Relaxed structures: HfZrZnGa

In HfZrZnGa, a fraction x of the Zr atoms was replaced by V. Every composition used one cell of 8 atoms with 2 of these sites, and the atoms and the lattice relaxed.

HfZrZnGa (F222), relaxed in r2SCAN (our DFT code):
{"group": "F222", "cell": {"a": 6.055, "b": 6.125, "c": 7.826}, "sites": [["Ga", "4c", 0.25, 0.25, 0.25], ["Hf", "4a", 0, 0, 0], ["Zn", "4d", 0.25, 0.25, 0.75], ["Zr", "4b", 0, 0, 0.5]]}

HfZrZnGa (F222), relaxed in PBEsol (our DFT code):
{"group": "F222", "cell": {"a": 6.013, "b": 6.041, "c": 7.79}, "sites": [["Ga", "4c", 0.25, 0.25, 0.25], ["Hf", "4a", 0, 0, 0], ["Zn", "4d", 0.25, 0.25, 0.75], ["Zr", "4b", 0, 0, 0.5]]}

HfZrZnGa (F222), relaxed in SOGGA (VASP):
{"group": "F222", "cell": {"a": 6.002, "b": 6.026, "c": 7.765}, "sites": [["Ga", "4c", 0.25, 0.25, 0.25], ["Hf", "4a", 0, 0, 0], ["Zn", "4d", 0.25, 0.25, 0.75], ["Zr", "4b", 0, 0, 0.5]]}

HfZrZnGa (F222), relaxed in r2SCAN+SOC (our DFT code):
{"group": "F222", "cell": {"a": 6.051, "b": 6.125, "c": 7.822}, "sites": [["Ga", "4c", 0.25, 0.25, 0.25], ["Hf", "4a", 0, 0, 0], ["Zn", "4d", 0.25, 0.25, 0.75], ["Zr", "4b", 0, 0, 0.5]]}

HfZrZnGa (F222), relaxed in HISS (our DFT code):
{"group": "F222", "cell": {"a": 6.071, "b": 6.107, "c": 7.876}, "sites": [["Ga", "4c", 0.25, 0.25, 0.25], ["Hf", "4a", 0, 0, 0], ["Zn", "4d", 0.25, 0.25, 0.75], ["Zr", "4b", 0, 0, 0.5]]}

HfZrZnGa (F222), relaxed in HSE06 (our DFT code):
{"group": "F222", "cell": {"a": 6.076, "b": 6.132, "c": 7.886}, "sites": [["Ga", "4c", 0.25, 0.25, 0.25], ["Hf", "4a", 0, 0, 0], ["Zn", "4d", 0.25, 0.25, 0.75], ["Zr", "4b", 0, 0, 0.5]]}

Hf2ZrVZn2Ga2 (C222), relaxed in PBEsol (our DFT code):
{"group": "C222", "cell": {"a": 5.769, "b": 7.811, "c": 5.872}, "sites": [["Ga", "4k", 0.25, 0.25, 0.2334], ["Hf", "2a", 0, 0, 0], ["Hf", "2c", 0, 0.5, 0.5], ["V", "2b", 0, 0.5, 0], ["Zn", "4k", 0.25, 0.25, 0.7663], ["Zr", "2d", 0, 0, 0.5]]}

Hf2ZrVZn2Ga2 (C222), relaxed in SOGGA (VASP):
{"group": "C222", "cell": {"a": 5.756, "b": 7.788, "c": 5.86}, "sites": [["Ga", "4k", 0.25, 0.25, 0.2336], ["Hf", "2a", 0, 0, 0], ["Hf", "2c", 0, 0.5, 0.5], ["V", "2b", 0, 0.5, 0], ["Zn", "4k", 0.25, 0.25, 0.7661], ["Zr", "2d", 0, 0, 0.5]]}

Hf2ZrVZn2Ga2 (C222), relaxed in r2SCAN+SOC (our DFT code):
{"group": "C222", "cell": {"a": 5.822, "b": 7.856, "c": 5.914}, "sites": [["Ga", "4k", 0.25, 0.25, 0.2333], ["Hf", "2a", 0, 0, 0], ["Hf", "2c", 0, 0.5, 0.5], ["V", "2b", 0, 0.5, 0], ["Zn", "4k", 0.25, 0.25, 0.767], ["Zr", "2d", 0, 0, 0.5]]}

Hf2ZrVZn2Ga2 (C222), relaxed in HISS (our DFT code):
{"group": "C222", "cell": {"a": 5.819, "b": 7.984, "c": 5.866}, "sites": [["Ga", "4k", 0.25, 0.25, 0.2366], ["Hf", "2a", 0, 0, 0], ["Hf", "2c", 0, 0.5, 0.5], ["V", "2b", 0, 0.5, 0], ["Zn", "4k", 0.25, 0.25, 0.7645], ["Zr", "2d", 0, 0, 0.5]]}

Hf2ZrVZn2Ga2 (C222), relaxed in HSE06 (our DFT code):
{"group": "C222", "cell": {"a": 5.841, "b": 7.976, "c": 5.889}, "sites": [["Ga", "4k", 0.25, 0.25, 0.2358], ["Hf", "2a", 0, 0, 0], ["Hf", "2c", 0, 0.5, 0.5], ["V", "2b", 0, 0.5, 0], ["Zn", "4k", 0.25, 0.25, 0.7648], ["Zr", "2d", 0, 0, 0.5]]}

HfVZnGa (F222), relaxed in r2SCAN (our DFT code):
{"group": "F222", "cell": {"a": 5.633, "b": 5.638, "c": 7.905}, "sites": [["Ga", "4c", 0.25, 0.25, 0.25], ["Hf", "4a", 0, 0, 0], ["V", "4b", 0, 0, 0.5], ["Zn", "4d", 0.25, 0.25, 0.75]]}

HfVZnGa (F222), relaxed in PBEsol (our DFT code):
{"group": "F222", "cell": {"a": 5.588, "b": 5.59, "c": 7.867}, "sites": [["Ga", "4c", 0.25, 0.25, 0.25], ["Hf", "4a", 0, 0, 0], ["V", "4b", 0, 0, 0.5], ["Zn", "4d", 0.25, 0.25, 0.75]]}

HfVZnGa (F222), relaxed in HISS (our DFT code):
{"group": "F222", "cell": {"a": 5.588, "b": 5.596, "c": 8.083}, "sites": [["Ga", "4d", 0.25, 0.25, 0.75], ["Hf", "4a", 0, 0, 0], ["V", "4b", 0, 0, 0.5], ["Zn", "4c", 0.25, 0.25, 0.25]]}

HfVZnGa (started in F222), relaxed in HSE06 (our DFT code):
{"group": "I-4m2", "cell": {"a": 3.973, "c": 8.071}, "sites": [["Ga", "2d", 0, 0.5, 0.75], ["Hf", "2a", 0, 0, 0], ["V", "2b", 0, 0, 0.5], ["Zn", "2c", 0, 0.5, 0.25]]}
